Crystal record: CuMnCrF6 (P-31c)

The starting structure is that of LiCdCoF6 (P-31c), with Co replaced by Cr, Li replaced by Cu, and Cd replaced by Mn.

Method
VASP relaxed the atoms and the lattice in PBE+U, with PBE PAW potentials (F, Cr_pv, Mn_pv, Cu), a 520 eV cutoff, Gaussian smearing of 0.05 eV, U = 3.7 eV on Cr d, U = 3.9 eV on Mn d and 5×5×3 k-points along the computed cell's own vectors. r2SCAN was run once at that geometry, with no U, from the same starting spins. Its potential for Cr has the 3p shell in the core. The spins are collinear and spin–orbit coupling is left out, so no moment has an orbital part. An atom's moment is the part within a sphere round it, so the atoms' moments needn't add up to the cell's. In a test, such moments on V to Ni lay typically 0.2 to 0.4 μB from measured ordered moments. In a test, a search of spin orders like the one below ended with antiparallel spins for three in four known antiferromagnets, and with parallel ones for seven in eight ferromagnets.

Computing times, on virtual CPUs of a shared server
Method | k-points | Work | Runs | Total CPU time
PBE+U (VASP) | 5×5×3 | 1 cell of 18 atoms, relaxed | 6 | 2 h
r2SCAN (VASP) | 5×5×3 | 1 cell of 18 atoms, fixed geometry | 1 | 2.8 h
A total includes any relaxation, mostly from another method's geometry, and further runs for band edges, spin states, other properties or references, whose cells and meshes can differ.

The PBE+U formation energy is against the pure elements, each relaxed by the same method but with no U on Cr or Mn. It includes the fitted corrections of Wang et al. (2021) that the Materials Project uses: −0.462 eV for each F, −1.999 eV for each Cr and −1.668 eV for each Mn. In a test on known compounds, such values lay typically 0.05 eV per atom from measured enthalpies, and over 0.18 in one case of ten. It doesn't show whether the crystal is stable against other compounds.

Structure
The crystal is trigonal, P-31c (No. 163), with a = 5.342 Å, c = 9.324 Å. These and the sites are of the conventional cell, and the computed one has 18 atoms.

Element | Site | Position | Spin moment in PBE+U (μB) | Spin moment in r2SCAN (μB)
F | 12i | 0.3542, 0.0381, 0.1302 | 0.01 | 0.02
Cr | 2d | 2/3, 1/3, 1/4 | 3.02 | 2.99
Mn | 2b | 0, 0, 0 | 4.68 | 4.62
Cu | 2c | 1/3, 2/3, 1/4 | −0.04 | −0.03

Results
Net spin moment of the 18-atom cell: PBE+U gives 16.00 μB, r2SCAN gives 16.00 μB
Formation energy: PBE+U gives −2.565 eV/atom
Volume: PBE+U gives 12.80 Å³ per atom

In PBE+U the state given has parallel spins, and a gap at the computed k-points. Its spins started with sizes of 4 μB on Cr, 5 μB on Mn and 1 μB on Cu. The crystal was first relaxed from a start with parallel spins, and two other patterns of signs were then tried at that geometry. The first state is the one given. The nearest other had antiparallel spins that don't cancel, with a net moment of 10.00 μB for this cell, and lay 10 meV per atom of Cr or Mn above it. So small a difference leaves the true order open. The relaxation kept the symmetry of the atoms and their starting spins. Any distortions of under 0.02 Å were then averaged out.